Relaxed structures: HfGaAl

In HfGaAl, every Al atom was replaced by Si, Zn or Ge. Each began in the structure of HfGaAl, and the atoms and the lattice relaxed within its symmetry.

HfGaAl (Imma), relaxed in PBEsol (our DFT code):
{"group": "Imma", "cell": {"a": 5.189, "b": 5.212, "c": 7.336}, "sites": [["Al", "4a", 0, 0, 0], ["Ga", "4d", 0.25, 0.25, 0.75], ["Hf", "4e", 0, 0.25, 0.3714]]}

HfGaAl (Imma), relaxed in optB86b-vdW (VASP):
{"group": "Imma", "cell": {"a": 5.218, "b": 5.23, "c": 7.368}, "sites": [["Al", "4a", 0, 0, 0], ["Ga", "4d", 0.25, 0.25, 0.75], ["Hf", "4e", 0, 0.25, 0.3712]]}

HfGaAl (Imma), relaxed in SG4 (VASP):
{"group": "Imma", "cell": {"a": 5.195, "b": 5.214, "c": 7.343}, "sites": [["Al", "4a", 0, 0, 0], ["Ga", "4d", 0.25, 0.25, 0.75], ["Hf", "4e", 0, 0.25, 0.3716]]}

HfGaAl (Imma), relaxed in r2SCAN+SOC (our DFT code):
{"group": "Imma", "cell": {"a": 5.208, "b": 5.229, "c": 7.36}, "sites": [["Al", "4a", 0, 0, 0], ["Ga", "4d", 0.25, 0.25, 0.75], ["Hf", "4e", 0, 0.25, 0.3719]]}

HfGaAl (Imma), relaxed in HSE06 (our DFT code):
{"group": "Imma", "cell": {"a": 5.235, "b": 5.244, "c": 7.391}, "sites": [["Al", "4a", 0, 0, 0], ["Ga", "4d", 0.25, 0.25, 0.75], ["Hf", "4e", 0, 0.25, 0.372]]}

HfGaAl (Imma), relaxed in HISS (our DFT code):
{"group": "Imma", "cell": {"a": 5.215, "b": 5.225, "c": 7.364}, "sites": [["Al", "4a", 0, 0, 0], ["Ga", "4d", 0.25, 0.25, 0.75], ["Hf", "4e", 0, 0.25, 0.3722]]}

HfGaAl (Imma), relaxed in LDA (SIESTA):
{"group": "Imma", "cell": {"a": 5.14, "b": 5.156, "c": 7.261}, "sites": [["Al", "4a", 0, 0, 0], ["Ga", "4d", 0.25, 0.25, 0.75], ["Hf", "4e", 0, 0.25, 0.3711]]}

HfGaSi (Imma), relaxed in PBEsol (our DFT code):
{"group": "Imma", "cell": {"a": 5.05, "b": 5.213, "c": 7.223}, "sites": [["Ga", "4d", 0.25, 0.25, 0.75], ["Hf", "4e", 0, 0.25, 0.3764], ["Si", "4a", 0, 0, 0]]}

HfGaSi (Imma), relaxed in SG4 (VASP):
{"group": "Imma", "cell": {"a": 5.056, "b": 5.203, "c": 7.227}, "sites": [["Ga", "4d", 0.25, 0.25, 0.75], ["Hf", "4e", 0, 0.25, 0.3762], ["Si", "4a", 0, 0, 0]]}

HfGaSi (Imma), relaxed in r2SCAN+SOC (our DFT code):
{"group": "Imma", "cell": {"a": 5.056, "b": 5.247, "c": 7.224}, "sites": [["Ga", "4d", 0.25, 0.25, 0.75], ["Hf", "4e", 0, 0.25, 0.3767], ["Si", "4a", 0, 0, 0]]}

HfGaSi (Imma), relaxed in HSE06 (our DFT code):
{"group": "Imma", "cell": {"a": 5.061, "b": 5.281, "c": 7.274}, "sites": [["Ga", "4d", 0.25, 0.25, 0.75], ["Hf", "4e", 0, 0.25, 0.3777], ["Si", "4a", 0, 0, 0]]}

HfGaSi (Imma), relaxed in HISS (our DFT code):
{"group": "Imma", "cell": {"a": 5.036, "b": 5.258, "c": 7.235}, "sites": [["Ga", "4d", 0.25, 0.25, 0.75], ["Hf", "4e", 0, 0.25, 0.3776], ["Si", "4a", 0, 0, 0]]}

HfGaZn (Imma), relaxed in PBEsol (our DFT code):
{"group": "Imma", "cell": {"a": 5.08, "b": 5.2, "c": 7.259}, "sites": [["Ga", "4b", 0, 0, 0.5], ["Hf", "4e", 0, 0.25, 0.1248], ["Zn", "4d", 0.25, 0.25, 0.75]]}

HfGaZn (Imma), relaxed in optB86b-vdW (VASP):
{"group": "Imma", "cell": {"a": 5.109, "b": 5.231, "c": 7.301}, "sites": [["Ga", "4b", 0, 0, 0.5], ["Hf", "4e", 0, 0.25, 0.1247], ["Zn", "4d", 0.25, 0.25, 0.75]]}

HfGaZn (Imma), relaxed in SG4 (VASP):
{"group": "Imma", "cell": {"a": 5.088, "b": 5.205, "c": 7.268}, "sites": [["Ga", "4b", 0, 0, 0.5], ["Hf", "4e", 0, 0.25, 0.1248], ["Zn", "4d", 0.25, 0.25, 0.75]]}

HfGaZn (Imma), relaxed in r2SCAN+SOC (our DFT code):
{"group": "Imma", "cell": {"a": 5.107, "b": 5.225, "c": 7.296}, "sites": [["Ga", "4b", 0, 0, 0.5], ["Hf", "4e", 0, 0.25, 0.1247], ["Zn", "4d", 0.25, 0.25, 0.75]]}

HfGaZn (Imma), relaxed in HSE06 (our DFT code):
{"group": "Imma", "cell": {"a": 5.15, "b": 5.267, "c": 7.349}, "sites": [["Ga", "4b", 0, 0, 0.5], ["Hf", "4e", 0, 0.25, 0.1255], ["Zn", "4d", 0.25, 0.25, 0.75]]}

HfGaZn (Imma), relaxed in HISS (our DFT code):
{"group": "Imma", "cell": {"a": 5.132, "b": 5.245, "c": 7.321}, "sites": [["Ga", "4b", 0, 0, 0.5], ["Hf", "4e", 0, 0.25, 0.1255], ["Zn", "4d", 0.25, 0.25, 0.75]]}

HfGaZn (Imma), relaxed in LDA (SIESTA):
{"group": "Imma", "cell": {"a": 5.023, "b": 5.141, "c": 7.185}, "sites": [["Ga", "4b", 0, 0, 0.5], ["Hf", "4e", 0, 0.25, 0.1245], ["Zn", "4d", 0.25, 0.25, 0.75]]}

HfGaGe (Imma), unstable to distortion according to a learned potential, relaxed in PBEsol (our DFT code):
{"group": "Imma", "cell": {"a": 4.984, "b": 5.771, "c": 7.178}, "sites": [["Ga", "4d", 0.25, 0.25, 0.75], ["Ge", "4a", 0, 0, 0], ["Hf", "4e", 0, 0.25, 0.3831]]}

HfGaGe (Imma), unstable to distortion according to a learned potential, relaxed in SG4 (VASP) (doubtful: it relaxed to a cell whose proportions differ from the given one's by over 8%):
{"group": "Imma", "cell": {"a": 5.04, "b": 5.584, "c": 7.281}, "sites": [["Ga", "4d", 0.25, 0.25, 0.75], ["Ge", "4a", 0, 0, 0], ["Hf", "4e", 0, 0.25, 0.3819]]}

HfGaGe (Imma), unstable to distortion according to a learned potential, relaxed in r2SCAN+SOC (our DFT code):
{"group": "Imma", "cell": {"a": 4.912, "b": 6.025, "c": 7.136}, "sites": [["Ga", "4d", 0.25, 0.25, 0.75], ["Ge", "4a", 0, 0, 0], ["Hf", "4e", 0, 0.25, 0.3861]]}

HfGaGe (Imma), unstable to distortion according to a learned potential, relaxed in HSE06 (our DFT code):
{"group": "Imma", "cell": {"a": 4.936, "b": 6.041, "c": 7.158}, "sites": [["Ga", "4d", 0.25, 0.25, 0.75], ["Ge", "4a", 0, 0, 0], ["Hf", "4e", 0, 0.25, 0.3858]]}

HfGaGe (Imma), unstable to distortion according to a learned potential, relaxed in HISS (our DFT code):
{"group": "Imma", "cell": {"a": 4.906, "b": 6.017, "c": 7.13}, "sites": [["Ga", "4d", 0.25, 0.25, 0.75], ["Ge", "4a", 0, 0, 0], ["Hf", "4e", 0, 0.25, 0.386]]}

HfGaZn (Imma), held on the lattice of HfGaAl, relaxed in r2SCAN (our DFT code):
{"group": "Imma", "cell": {"a": 5.211, "b": 5.231, "c": 7.364}, "sites": [["Ga", "4d", 0.25, 0.25, 0.75], ["Hf", "4e", 0, 0.25, 0.3751], ["Zn", "4a", 0, 0, 0]]}

HfGaZn (Imma), held on the lattice of HfGaAl, relaxed in PBEsol (our DFT code):
{"group": "Imma", "cell": {"a": 5.189, "b": 5.212, "c": 7.336}, "sites": [["Ga", "4d", 0.25, 0.25, 0.75], ["Hf", "4e", 0, 0.25, 0.375], ["Zn", "4a", 0, 0, 0]]}

HfGaZn (Imma), held on the lattice of HfGaAl, relaxed in SG4 (VASP):
{"group": "Imma", "cell": {"a": 5.195, "b": 5.214, "c": 7.343}, "sites": [["Ga", "4d", 0.25, 0.25, 0.75], ["Hf", "4e", 0, 0.25, 0.3751], ["Zn", "4a", 0, 0, 0]]}

HfGaZn (Imma), held on the lattice of HfGaAl, relaxed in r2SCAN+SOC (our DFT code):
{"group": "Imma", "cell": {"a": 5.208, "b": 5.229, "c": 7.36}, "sites": [["Ga", "4d", 0.25, 0.25, 0.75], ["Hf", "4e", 0, 0.25, 0.375], ["Zn", "4a", 0, 0, 0]]}

HfGaZn (Imma), held on the lattice of HfGaAl, relaxed in HSE06 (our DFT code):
{"group": "Imma", "cell": {"a": 5.235, "b": 5.244, "c": 7.391}, "sites": [["Ga", "4d", 0.25, 0.25, 0.75], ["Hf", "4e", 0, 0.25, 0.376], ["Zn", "4a", 0, 0, 0]]}

HfGaZn (Imma), held on the lattice of HfGaAl, relaxed in HISS (our DFT code):
{"group": "Imma", "cell": {"a": 5.215, "b": 5.225, "c": 7.364}, "sites": [["Ga", "4d", 0.25, 0.25, 0.75], ["Hf", "4e", 0, 0.25, 0.3761], ["Zn", "4a", 0, 0, 0]]}
